Relaxed structures: Mn3Ge

In Mn3Ge, a fraction x of the Mn atoms was replaced by Nb. Every composition used one cell of 8 atoms with 6 of these sites, and the atoms and the lattice relaxed.

Mn3Ge (Pm-3n), spin-polarized, relaxed in LDA (VASP) (doubtful):
{"group": "Pm-3n", "cell": {"a": 4.433}, "sites": [["Ge", "2a", 0, 0, 0], ["Mn", "6c", 0, 0.5, 0.25]]}

Mn3Ge (Pm-3n), spin-polarized, relaxed in TM (VASP) (doubtful):
{"group": "Pm-3n", "cell": {"a": 4.513}, "sites": [["Ge", "2a", 0, 0, 0], ["Mn", "6c", 0, 0.5, 0.25]]}

Mn3Ge (Pm-3n), spin-polarized, relaxed in HSEsol (our DFT code) (doubtful):
{"group": "Pm-3n", "cell": {"a": 4.989}, "sites": [["Ge", "2a", 0, 0, 0], ["Mn", "6c", 0, 0.5, 0.25]]}

Mn2NbGe (Ama2), relaxed in r2SCAN (our DFT code) (doubtful: a missing or small moment may come from starting with too little spin, or none):
{"group": "Ama2", "cell": {"a": 4.736, "b": 6.647, "c": 6.649}, "sites": [["Ge", "4b", 0.25, 0.2751, 0.7571], ["Mn", "4a", 0, 0, 0.5129], ["Mn", "4b", 0.25, 0.1238, 0.1133], ["Nb", "4b", 0.25, 0.3691, 0.3667]]}

MnNb2Ge (Ama2), relaxed in LDA (VASP):
{"group": "Ama2", "cell": {"a": 4.979, "b": 6.886, "c": 6.85}, "sites": [["Ge", "4b", 0.25, 0.2449, 0.7506], ["Mn", "4b", 0.25, 0.3715, 0.3756], ["Nb", "4a", 0, 0, 0.5027], ["Nb", "4b", 0.25, 0.121, 0.1212]]}

MnNb2Ge (Ama2), relaxed in r2SCAN (our DFT code) (doubtful: a missing or small moment may come from starting with too little spin, or none):
{"group": "Ama2", "cell": {"a": 4.992, "b": 6.977, "c": 6.915}, "sites": [["Ge", "4b", 0.25, 0.2457, 0.7509], ["Mn", "4b", 0.25, 0.3713, 0.3757], ["Nb", "4a", 0, 0, 0.5025], ["Nb", "4b", 0.25, 0.1205, 0.1209]]}

MnNb2Ge (Ama2), relaxed in HSEsol (our DFT code) (doubtful: a missing or small moment may come from starting with too little spin, or none):
{"group": "Ama2", "cell": {"a": 4.922, "b": 6.894, "c": 6.843}, "sites": [["Ge", "4b", 0.25, 0.2437, 0.7523], ["Mn", "4b", 0.25, 0.3719, 0.3751], ["Nb", "4a", 0, 0, 0.5016], ["Nb", "4b", 0.25, 0.1195, 0.121]]}

MnNb2Ge (Ama2), relaxed in HSE06 (our DFT code) (doubtful: a missing or small moment may come from starting with too little spin, or none):
{"group": "Ama2", "cell": {"a": 4.959, "b": 6.947, "c": 6.895}, "sites": [["Ge", "4b", 0.25, 0.2436, 0.7525], ["Mn", "4b", 0.25, 0.3719, 0.3753], ["Nb", "4a", 0, 0, 0.5011], ["Nb", "4b", 0.25, 0.1194, 0.1211]]}

MnNb5Ge2 (P-4m2), relaxed in r2SCAN (our DFT code) (doubtful: a missing or small moment may come from starting with too little spin, or none):
{"group": "P-4m2", "cell": {"a": 5.062, "c": 5.014}, "sites": [["Ge", "2g", 0, 0.5, 0.2484], ["Mn", "1c", 0.5, 0.5, 0.5], ["Nb", "1b", 0.5, 0.5, 0], ["Nb", "4j", 0, 0.2504, 0.7477]]}

Nb3Ge (Pm-3n), relaxed in LDA (VASP):
{"group": "Pm-3n", "cell": {"a": 5.1}, "sites": [["Ge", "2a", 0, 0, 0], ["Nb", "6c", 0, 0.5, 0.25]]}

Nb3Ge (Pm-3n), relaxed in TM (VASP):
{"group": "Pm-3n", "cell": {"a": 5.124}, "sites": [["Ge", "2a", 0, 0, 0], ["Nb", "6c", 0, 0.5, 0.25]]}

Nb3Ge (Pm-3n), relaxed in HSEsol (our DFT code):
{"group": "Pm-3n", "cell": {"a": 5.093}, "sites": [["Ge", "2a", 0, 0, 0], ["Nb", "6c", 0, 0.5, 0.25]]}
